Relaxed structures: GaAl3N2As2

One point defect at a time was put into GaAl3N2As2: N vacancy (next to 4 Al); Ga vacancy; Al-on-Ga antisite. The perfect cell has 32 atoms. Its lattice was held, and the atoms relaxed.

GaAl3N2As2 (Pm), relaxed in r2SCAN:
{"group": "Pm", "cell": {"a": 5.752, "b": 3.564, "c": 6.164, "beta": 90.15}, "sites": [["Al", "1a", 0.5476, 0, 0.2198], ["Al", "1b", 0.454, 0.5, 0.6212], ["Al", "1b", 0.9554, 0.5, 0.3761], ["As", "1a", 0.1247, 0, 0.1728], ["As", "1a", 0.617, 0, 0.8292], ["Ga", "1a", 0.0337, 0, 0.7882], ["N", "1b", 0.1245, 0.5, 0.6399], ["N", "1b", 0.623, 0.5, 0.3527]]}

GaAl3N2As2 (Pm), relaxed in PBEsol:
{"group": "Pm", "cell": {"a": 5.751, "b": 3.559, "c": 6.164, "beta": 90.16}, "sites": [["Al", "1a", 0.5497, 0, 0.2213], ["Al", "1b", 0.4528, 0.5, 0.6201], ["Al", "1b", 0.9543, 0.5, 0.3769], ["As", "1a", 0.1252, 0, 0.1723], ["As", "1a", 0.6171, 0, 0.8296], ["Ga", "1a", 0.0348, 0, 0.7869], ["N", "1b", 0.1235, 0.5, 0.6408], ["N", "1b", 0.6225, 0.5, 0.3522]]}

A neutral N vacancy (next to 4 Al) in GaAl3N2As2 (Pm), 32-atom cell, relaxed in r2SCAN:
31
Lattice="-5.7432 0 6.1565 5.7599 0 6.1719 -5.7515 7.1288 -0.0077" pbc="T T T"
As -2.19 3.544 0.991
Ga 0.217 0.013 1.307
N -5.019 5.353 2.206
Al -3.17 1.782 2.305
Al -3.121 5.31 2.295
Al -5.983 5.399 3.827
Al -0.249 1.782 3.851
N -7.898 5.52 3.947
N -2.164 1.782 3.961
N -2.146 5.174 3.954
Al -2.557 6.882 4.75
Al -2.616 0.077 4.816
Al -2.616 3.488 4.816
As 0.766 0.015 5.118
As 0.766 3.549 5.118
As -5.067 3.558 5.078
As 3.57 0.021 7.163
As -2.209 0.047 7.266
As -2.209 3.517 7.266
Ga -5.526 3.552 7.463
Ga 0.193 3.571 7.487
Ga -5.558 7.122 7.48
N -5.008 1.782 8.404
N 0.692 1.782 8.41
N -5.011 5.34 8.37
Al -3.113 5.383 8.46
Al -3.118 1.782 8.735
Al -0.383 1.782 9.997
Al -5.975 5.295 9.991
Al -2.549 3.811 10.914
As 0.693 0.006 11.25

A neutral N vacancy (next to 4 Al) in GaAl3N2As2 (Pm), 32-atom cell, relaxed in PBEsol:
31
Lattice="-5.7422 0 6.1562 5.7591 0 6.1717 -5.7507 7.1187 -0.0078" pbc="T T T"
As -2.184 3.538 0.983
Ga 0.231 0.014 1.315
N -5.022 5.346 2.199
Al -3.181 1.78 2.311
Al -3.126 5.301 2.299
Al -0.259 1.78 3.845
Al -5.984 5.398 3.821
N -7.896 5.51 3.944
N -2.17 1.78 3.961
N -2.145 5.168 3.952
Al -2.534 6.89 4.732
Al -2.61 0.076 4.812
Al -2.61 3.483 4.812
As 0.779 0.02 5.123
As -5.073 3.549 5.076
As 0.779 3.539 5.123
As 3.575 0.021 7.155
As -2.212 0.056 7.27
As -2.212 3.504 7.27
Ga -5.511 3.545 7.471
Ga 0.199 3.566 7.498
Ga -5.551 7.112 7.49
N -5.008 1.78 8.4
N 0.68 1.78 8.41
N -5.013 5.332 8.363
Al -3.118 5.377 8.463
Al -3.127 1.78 8.778
Al -0.422 1.78 9.981
Al -5.975 5.28 9.985
Al -2.526 3.788 10.896
As 0.686 0.01 11.248

A neutral Ga vacancy in GaAl3N2As2 (Pm), 32-atom cell, relaxed in r2SCAN (doubtful: the result may have an error that comes from the set-up or the analysis):
31
Lattice="-5.7432 0 6.1565 5.7599 0 6.1719 -5.7515 7.1288 -0.0077" pbc="T T T"
As -2.164 3.495 1.012
Al -3.174 1.667 2.325
N -4.953 4.927 2.385
Al -3.191 5.291 2.357
Al -0.311 1.783 3.742
Al -6.062 5.346 3.735
N -2.197 1.784 3.974
N -7.949 5.345 3.966
N -2.16 5.348 3.967
Al -2.702 0 4.777
Al -2.593 3.57 4.775
Al 3.203 0 4.865
As 0.741 0 5.05
As -5.024 3.508 5.116
As 0.727 3.621 5.124
As -2.252 0 7.19
As 3.898 0 7.247
As -2.155 3.634 7.176
Ga 0.168 0 7.418
Ga 0.238 3.49 7.486
Ga -5.514 3.639 7.478
N 0.705 1.706 8.342
N -5.047 5.423 8.334
Al -3.183 1.838 8.521
N -4.945 2.202 8.549
Al -3.166 5.461 8.489
Al -6.01 5.433 9.948
Al -0.258 1.695 9.956
N -2.152 1.78 10.131
Al -2.585 3.558 10.94
As 0.652 0 11.469

A neutral Ga vacancy in GaAl3N2As2 (Pm), 32-atom cell, relaxed in PBEsol (doubtful: the result may have an error that comes from the set-up or the analysis):
31
Lattice="-5.7422 0 6.1562 5.7591 0 6.1717 -5.7507 7.1187 -0.0078" pbc="T T T"
As -2.165 3.472 1.012
Al -3.184 1.64 2.33
N -4.955 4.921 2.375
Al -3.188 5.282 2.361
Al -0.326 1.759 3.722
Al -6.077 5.36 3.714
N -2.208 1.775 3.98
N -7.959 5.344 3.972
N -2.157 5.344 3.971
Al -2.717 0 4.77
Al -2.581 3.567 4.766
Al 3.229 0 4.868
As 0.757 0 5.056
As -5.026 3.525 5.107
As 0.725 3.593 5.115
As -2.259 0 7.182
As -2.157 3.646 7.176
As 3.965 0 7.263
Ga 0.155 0 7.419
Ga 0.243 3.475 7.483
Ga -5.507 3.644 7.475
N 0.696 1.697 8.336
N -5.055 5.422 8.328
Al -3.179 1.837 8.525
N -4.947 2.198 8.539
Al -3.176 5.479 8.494
Al -0.255 1.687 9.961
Al -6.005 5.432 9.953
N -2.148 1.774 10.135
Al -2.573 3.552 10.93
As 0.633 0 11.516

A neutral Al-on-Ga antisite in GaAl3N2As2 (Pm), 32-atom cell, relaxed in r2SCAN:
32
Lattice="-5.7432 0 6.1565 5.7599 0 6.1719 -5.7515 7.1288 -0.0077" pbc="T T T"
As -2.21 3.564 1.053
Al 0.263 0 1.358
N -5.04 5.398 2.195
Al -3.137 1.771 2.326
Al -3.139 5.349 2.337
Al -0.256 1.776 3.84
Al -6.008 5.353 3.832
N -2.167 1.784 3.987
N -7.919 5.345 3.98
N -2.164 5.348 3.99
Al -2.615 0 4.799
Al 3.163 0 4.836
Al -2.596 3.563 4.804
As 0.726 0 5.102
As -5.031 3.566 5.082
As 0.721 3.563 5.089
As -2.199 0 7.208
As 3.604 0 7.238
As -2.202 3.564 7.217
Ga 0.204 0 7.465
Ga -5.552 3.561 7.455
Ga 0.199 3.568 7.462
N -5.031 1.73 8.36
N 0.725 1.787 8.378
N -5.027 5.342 8.371
Al -3.13 1.779 8.501
Al -3.129 5.358 8.49
Al -0.242 1.776 10.007
Al -5.994 5.353 9.999
N -2.156 1.781 10.154
Al -2.588 3.565 10.968
As 0.717 0 11.279

A neutral Al-on-Ga antisite in GaAl3N2As2 (Pm), 32-atom cell, relaxed in PBEsol:
32
Lattice="-5.7422 0 6.1562 5.7591 0 6.1717 -5.7507 7.1187 -0.0078" pbc="T T T"
As -2.209 3.558 1.05
Al 0.277 0 1.366
N -5.043 5.382 2.192
Al -3.145 1.767 2.331
Al -3.144 5.338 2.344
Al -0.263 1.775 3.835
Al -6.013 5.344 3.827
N -2.171 1.781 3.99
N -7.922 5.337 3.982
N -2.167 5.341 3.994
Al -2.603 0 4.787
Al 3.175 0 4.828
Al -2.584 3.558 4.795
As 0.727 0 5.103
As -5.027 3.561 5.086
As 0.724 3.558 5.094
As -2.205 0 7.204
As 3.61 0 7.236
As -2.2 3.561 7.213
Ga 0.206 0 7.472
Ga -5.545 3.554 7.464
Ga 0.206 3.565 7.471
N -5.034 1.737 8.356
N 0.718 1.783 8.372
N -5.032 5.335 8.364
Al -3.136 1.78 8.508
Al -3.136 5.351 8.495
Al -0.248 1.774 10.002
Al -5.999 5.345 9.994
N -2.158 1.778 10.158
Al -2.575 3.56 10.959
As 0.72 0 11.281
